Relaxed structures: GaBS2

Biaxial strain was applied to GaBS2 in the (0001) plane. Positive strain is tensile. Indices refer to the conventional cell of the ordered crystal (P-6m2). The atoms and the rest of the lattice relaxed, so that the only stress is the imposed one.

GaBS2 (P-6m2), -2.4% biaxial strain in the (0001) plane, relaxed in rev-vdW-DF2 (VASP):
{"group": "P-6m2", "cell": {"a": 3.208, "c": 14.874}, "sites": [["B", "2g", 0, 0, 0.0579], ["Ga", "2h", "1/3", "2/3", 0.4182], ["S", "2g", 0, 0, 0.3323], ["S", "2h", "1/3", "2/3", 0.1136]]}

GaBS2 (P-6m2), -1.2% biaxial strain in the (0001) plane, relaxed in rev-vdW-DF2 (VASP):
{"group": "P-6m2", "cell": {"a": 3.247, "c": 14.82}, "sites": [["B", "2g", 0, 0, 0.0581], ["Ga", "2h", "1/3", "2/3", 0.4178], ["S", "2g", 0, 0, 0.3328], ["S", "2h", "1/3", "2/3", 0.1137]]}

GaBS2 (P-6m2), +1.2% biaxial strain in the (0001) plane, relaxed in rev-vdW-DF2 (VASP):
{"group": "P-6m2", "cell": {"a": 3.326, "c": 14.703}, "sites": [["B", "2g", 0, 0, 0.0586], ["Ga", "2h", "1/3", "2/3", 0.417], ["S", "2g", 0, 0, 0.334], ["S", "2h", "1/3", "2/3", 0.1141]]}

GaBS2 (P-6m2), +2.4% biaxial strain in the (0001) plane, relaxed in rev-vdW-DF2 (VASP):
{"group": "P-6m2", "cell": {"a": 3.366, "c": 14.643}, "sites": [["B", "2g", 0, 0, 0.0588], ["Ga", "2h", "1/3", "2/3", 0.4166], ["S", "2g", 0, 0, 0.3345], ["S", "2h", "1/3", "2/3", 0.1143]]}

GaBS2 (P-6m2), +2.4% biaxial strain in the (0001) plane, other dimensions held, relaxed in rev-vdW-DF2 (VASP):
{"group": "P-6m2", "cell": {"a": 3.366, "c": 14.755}, "sites": [["B", "2g", 0, 0, 0.0584], ["Ga", "2h", "1/3", "2/3", 0.4172], ["S", "2g", 0, 0, 0.3356], ["S", "2h", "1/3", "2/3", 0.1136]]}
